Relaxed structures: SnSi3

The amount of In in SnSi3 was varied, by putting it in place of one Sn atom in cells of 40 and 16 atoms. In each cell the atoms and the lattice relaxed.

SnSi3 (P-4m2), relaxed in LDA:
{"group": "P-4m2", "cell": {"a": 3.999, "c": 5.693}, "sites": [["Si", "1a", 0, 0, 0], ["Si", "2g", 0, 0.5, 0.7746], ["Sn", "1c", 0.5, 0.5, 0.5]]}

In substituting for Sn in SnSi3 (P-4m2), 10% In, relaxed in LDA:
{"group": "I-4", "cell": {"a": 12.614, "c": 11.434}, "sites": [["In", "2b", 0, 0, 0.5], ["Si", "2c", 0, 0.5, 0.25], ["Si", "2d", 0, 0.5, 0.75], ["Si", "8g", 0.0492, 0.8524, 0.6389], ["Si", "8g", 0.0499, 0.8496, 0.137], ["Si", "8g", 0.05, 0.3493, 0.362], ["Si", "8g", 0.0507, 0.3506, 0.8636], ["Si", "8g", 0.0994, 0.2004, 0.7509], ["Si", "8g", 0.1012, 0.1997, 0.2488], ["Si", "8g", 0.2488, 0.7509, 0.3633], ["Sn", "2a", 0, 0, 0], ["Sn", "8g", 0.0985, 0.7023, 0.5012], ["Sn", "8g", 0.1002, 0.6995, 0.9999]]}

In substituting for Sn in SnSi3 (P-4m2), 25% In, relaxed in LDA:
{"group": "I-4m2", "cell": {"a": 7.926, "c": 11.57}, "sites": [["In", "2c", 0, 0.5, 0.25], ["Si", "8g", 0.2493, 0.2493, 0], ["Si", "8i", 0, 0.249, 0.6131], ["Si", "8i", 0, 0.2538, 0.1114], ["Sn", "2d", 0, 0.5, 0.75], ["Sn", "4e", 0, 0, 0.248]]}
